Relaxed structures: V2Al

In V2Al, every V atom was replaced by Nb, Ta or W. Each began in the structure of V2Al, and the atoms and the lattice relaxed within its symmetry.

V2Al (I4/mmm), relaxed in r2SCAN+SOC (our DFT code):
{"group": "I4/mmm", "cell": {"a": 3.109, "c": 8.702}, "sites": [["Al", "2a", 0, 0, 0], ["V", "4e", 0, 0, 0.3167]]}

V2Al (I4/mmm), relaxed in HSEsol+SOC (our DFT code):
{"group": "I4/mmm", "cell": {"a": 3.072, "c": 8.647}, "sites": [["Al", "2a", 0, 0, 0], ["V", "4e", 0, 0, 0.3142]]}

V2Al (I4/mmm), relaxed in rev-vdW-DF2 (CP2K):
{"group": "I4/mmm", "cell": {"a": 3.116, "c": 8.736}, "sites": [["Al", "2a", 0, 0, 0], ["V", "4e", 0, 0, 0.3162]]}

Nb2Al (I4/mmm), relaxed in r2SCAN+SOC (our DFT code):
{"group": "I4/mmm", "cell": {"a": 3.448, "c": 8.788}, "sites": [["Al", "2a", 0, 0, 0], ["Nb", "4e", 0, 0, 0.3333]]}

Nb2Al (I4/mmm), relaxed in HSEsol+SOC (our DFT code):
{"group": "I4/mmm", "cell": {"a": 3.407, "c": 8.789}, "sites": [["Al", "2a", 0, 0, 0], ["Nb", "4e", 0, 0, 0.3313]]}

Nb2Al (I4/mmm), relaxed in rev-vdW-DF2 (CP2K):
{"group": "I4/mmm", "cell": {"a": 3.465, "c": 8.741}, "sites": [["Al", "2a", 0, 0, 0], ["Nb", "4e", 0, 0, 0.3332]]}

Ta2Al (I4/mmm), relaxed in r2SCAN+SOC (our DFT code):
{"group": "I4/mmm", "cell": {"a": 3.417, "c": 8.876}, "sites": [["Al", "2a", 0, 0, 0], ["Ta", "4e", 0, 0, 0.3317]]}

Ta2Al (I4/mmm), relaxed in HSEsol+SOC (our DFT code):
{"group": "I4/mmm", "cell": {"a": 3.396, "c": 8.839}, "sites": [["Al", "2a", 0, 0, 0], ["Ta", "4e", 0, 0, 0.3311]]}

Ta2Al (I4/mmm), relaxed in rev-vdW-DF2 (CP2K):
{"group": "I4/mmm", "cell": {"a": 3.431, "c": 8.848}, "sites": [["Al", "2a", 0, 0, 0], ["Ta", "4e", 0, 0, 0.3319]]}

W2Al (I4/mmm), relaxed in PBEsol (our DFT code):
{"group": "I4/mmm", "cell": {"a": 3.248, "c": 8.751}, "sites": [["Al", "2a", 0, 0, 0], ["W", "4e", 0, 0, 0.3253]]}

W2Al (I4/mmm), relaxed in LDA (GPAW):
{"group": "I4/mmm", "cell": {"a": 3.223, "c": 8.703}, "sites": [["Al", "2a", 0, 0, 0], ["W", "4e", 0, 0, 0.3251]]}

W2Al (I4/mmm), relaxed in OFR2 (VASP):
{"group": "I4/mmm", "cell": {"a": 3.253, "c": 8.739}, "sites": [["Al", "2a", 0, 0, 0], ["W", "4e", 0, 0, 0.3256]]}

W2Al (I4/mmm), relaxed in r2SCAN+SOC (our DFT code):
{"group": "I4/mmm", "cell": {"a": 3.258, "c": 8.775}, "sites": [["Al", "2a", 0, 0, 0], ["W", "4e", 0, 0, 0.3259]]}

W2Al (I4/mmm), relaxed in HSE06 (our DFT code):
{"group": "I4/mmm", "cell": {"a": 3.261, "c": 8.721}, "sites": [["Al", "2a", 0, 0, 0], ["W", "4e", 0, 0, 0.3255]]}

W2Al (I4/mmm), relaxed in HSEsol+SOC (our DFT code):
{"group": "I4/mmm", "cell": {"a": 3.239, "c": 8.697}, "sites": [["Al", "2a", 0, 0, 0], ["W", "4e", 0, 0, 0.326]]}

W2Al (I4/mmm), relaxed in rev-vdW-DF2 (CP2K):
{"group": "I4/mmm", "cell": {"a": 3.268, "c": 8.791}, "sites": [["Al", "2a", 0, 0, 0], ["W", "4e", 0, 0, 0.3252]]}

W2Al (I4/mmm), held on the lattice of V2Al, relaxed in r2SCAN (our DFT code):
{"group": "I4/mmm", "cell": {"a": 3.109, "c": 8.7}, "sites": [["Al", "2a", 0, 0, 0], ["W", "4e", 0, 0, 0.3279]]}

W2Al (I4/mmm), held on the lattice of V2Al, relaxed in PBEsol (our DFT code):
{"group": "I4/mmm", "cell": {"a": 3.091, "c": 8.677}, "sites": [["Al", "2a", 0, 0, 0], ["W", "4e", 0, 0, 0.3282]]}

W2Al (I4/mmm), held on the lattice of V2Al, relaxed in OFR2 (VASP):
{"group": "I4/mmm", "cell": {"a": 3.1, "c": 8.653}, "sites": [["Al", "2a", 0, 0, 0], ["W", "4e", 0, 0, 0.3286]]}

W2Al (I4/mmm), held on the lattice of V2Al, relaxed in r2SCAN+SOC (our DFT code):
{"group": "I4/mmm", "cell": {"a": 3.109, "c": 8.703}, "sites": [["Al", "2a", 0, 0, 0], ["W", "4e", 0, 0, 0.3284]]}

W2Al (I4/mmm), held on the lattice of V2Al, relaxed in HSE06 (our DFT code):
{"group": "I4/mmm", "cell": {"a": 3.096, "c": 8.695}, "sites": [["Al", "2a", 0, 0, 0], ["W", "4e", 0, 0, 0.3273]]}

W2Al (I4/mmm), held on the lattice of V2Al, relaxed in HSEsol+SOC (our DFT code):
{"group": "I4/mmm", "cell": {"a": 3.073, "c": 8.646}, "sites": [["Al", "2a", 0, 0, 0], ["W", "4e", 0, 0, 0.3281]]}

W2Al (I4/mmm), held on the lattice of V2Al, relaxed in rev-vdW-DF2 (CP2K):
{"group": "I4/mmm", "cell": {"a": 3.116, "c": 8.736}, "sites": [["Al", "2a", 0, 0, 0], ["W", "4e", 0, 0, 0.3279]]}
